Relaxed structures: Ca11LaAg8Ga4

A second La atom was put on Ca sites at different distances from the first, in La-doped Ca3Ag2Ga. All runs used one cell of 24 atoms, in which the atoms and the lattice relaxed.

Ca11LaAg8Ga4 (I4/mmm), relaxed in r2SCAN:
{"group": "I4/mmm", "cell": {"a": 7.299, "c": 22.552}, "sites": [["Ag", "16m", 0.2497, 0.2497, 0.4144], ["Ca", "2b", 0, 0, 0.5], ["Ca", "4c", 0, 0.5, 0], ["Ca", "4e", 0, 0, 0.1692], ["Ca", "4e", 0, 0, 0.3309], ["Ca", "8g", 0, 0.5, 0.1685], ["Ga", "8f", 0.25, 0.25, 0.25], ["La", "2a", 0, 0, 0]]}

Ca11LaAg8Ga4 (I4/mmm), relaxed in PBEsol:
{"group": "I4/mmm", "cell": {"a": 7.235, "c": 22.155}, "sites": [["Ag", "16m", 0.2496, 0.2496, 0.0854], ["Ca", "2b", 0, 0, 0.5], ["Ca", "4c", 0, 0.5, 0], ["Ca", "4e", 0, 0, 0.1687], ["Ca", "4e", 0, 0, 0.3316], ["Ca", "8g", 0, 0.5, 0.1682], ["Ga", "8f", 0.25, 0.25, 0.25], ["La", "2a", 0, 0, 0]]}

Ca11LaAg8Ga4 (I4/mmm), relaxed in r2SCAN+SOC:
{"group": "I4/mmm", "cell": {"a": 7.303, "c": 22.518}, "sites": [["Ag", "16m", 0.2498, 0.2498, 0.4144], ["Ca", "2b", 0, 0, 0.5], ["Ca", "4c", 0, 0.5, 0], ["Ca", "4e", 0, 0, 0.1692], ["Ca", "4e", 0, 0, 0.3309], ["Ca", "8g", 0, 0.5, 0.1685], ["Ga", "8f", 0.25, 0.25, 0.25], ["La", "2a", 0, 0, 0]]}

Ca5LaAg4Ga2 (Cmmm), close pair, relaxed in r2SCAN:
{"group": "Cmmm", "cell": {"a": 7.371, "b": 22.489, "c": 3.657}, "sites": [["Ag", "8q", 0.2498, 0.4133, 0.5], ["Ca", "2b", 0, 0.5, 0], ["Ca", "4i", 0, 0.1697, 0], ["Ca", "4i", 0, 0.331, 0], ["Ga", "4f", 0.25, 0.25, 0.5], ["La", "2a", 0, 0, 0]]}

Ca5LaAg4Ga2 (Cmmm), close pair, relaxed in PBEsol:
{"group": "Cmmm", "cell": {"a": 7.31, "b": 22.033, "c": 3.629}, "sites": [["Ag", "8q", 0.2494, 0.0865, 0.5], ["Ca", "2b", 0, 0.5, 0], ["Ca", "4i", 0, 0.1694, 0], ["Ca", "4i", 0, 0.3315, 0], ["Ga", "4f", 0.25, 0.25, 0.5], ["La", "2a", 0, 0, 0]]}

Ca5LaAg4Ga2 (P4/mmm), middle pair, relaxed in r2SCAN:
{"group": "P4/mmm", "cell": {"a": 5.19, "c": 11.259}, "sites": [["Ag", "4i", 0, 0.5, 0.1728], ["Ca", "1c", 0.5, 0.5, 0], ["Ca", "2g", 0, 0, 0.339], ["Ca", "2h", 0.5, 0.5, 0.3369], ["Ga", "2e", 0, 0.5, 0.5], ["La", "1a", 0, 0, 0]]}

Ca5LaAg4Ga2 (P4/mmm), middle pair, relaxed in PBEsol:
{"group": "P4/mmm", "cell": {"a": 5.151, "c": 11.012}, "sites": [["Ag", "4i", 0, 0.5, 0.1719], ["Ca", "1c", 0.5, 0.5, 0], ["Ca", "2g", 0, 0, 0.3375], ["Ca", "2h", 0.5, 0.5, 0.3361], ["Ga", "2e", 0, 0.5, 0.5], ["La", "1a", 0, 0, 0]]}

Ca5LaAg4Ga2 (I4mm), far pair, relaxed in r2SCAN:
{"group": "I4mm", "cell": {"a": 7.342, "c": 22.456}, "sites": [["Ag", "8c", 0.2464, 0.2464, 0.914], ["Ag", "8c", 0.2485, 0.2485, 0.5848], ["Ca", "2a", 0, 0, 0.1683], ["Ca", "2a", 0, 0, 0.3342], ["Ca", "2a", 0, 0, 0.4996], ["Ca", "2a", 0, 0, 0.8304], ["Ca", "4b", 0, 0.5, 0.168], ["Ca", "4b", 0, 0.5, 0.3304], ["Ca", "4b", 0, 0.5, 0.4995], ["Ga", "8c", 0.2403, 0.2403, 0.2505], ["La", "2a", 0, 0, 0.0007], ["La", "2a", 0, 0, 0.6734]]}

Ca5LaAg4Ga2 (I4mm), far pair, relaxed in PBEsol:
{"group": "I4mm", "cell": {"a": 7.274, "c": 22.059}, "sites": [["Ag", "8c", 0.2459, 0.2459, 0.9143], ["Ag", "8c", 0.2478, 0.2478, 0.5848], ["Ca", "2a", 0, 0, 0.1679], ["Ca", "2a", 0, 0, 0.3345], ["Ca", "2a", 0, 0, 0.4993], ["Ca", "2a", 0, 0, 0.831], ["Ca", "4b", 0, 0.5, 0.1676], ["Ca", "4b", 0, 0.5, 0.3309], ["Ca", "4b", 0, 0.5, 0.4995], ["Ga", "8c", 0.242, 0.242, 0.2504], ["La", "2a", 0, 0, 0.0011], ["La", "2a", 0, 0, 0.6724]]}

Ca5LaAg4Ga2 (I4mm), far pair, relaxed in r2SCAN+SOC:
{"group": "I4mm", "cell": {"a": 7.343, "c": 22.436}, "sites": [["Ag", "8c", 0.2462, 0.2462, 0.914], ["Ag", "8c", 0.2483, 0.2483, 0.5848], ["Ca", "2a", 0, 0, 0.1682], ["Ca", "2a", 0, 0, 0.3343], ["Ca", "2a", 0, 0, 0.4995], ["Ca", "2a", 0, 0, 0.8305], ["Ca", "4b", 0, 0.5, 0.1679], ["Ca", "4b", 0, 0.5, 0.3305], ["Ca", "4b", 0, 0.5, 0.4995], ["Ga", "8c", 0.2407, 0.2407, 0.2506], ["La", "2a", 0, 0, 0.0007], ["La", "2a", 0, 0, 0.6732]]}
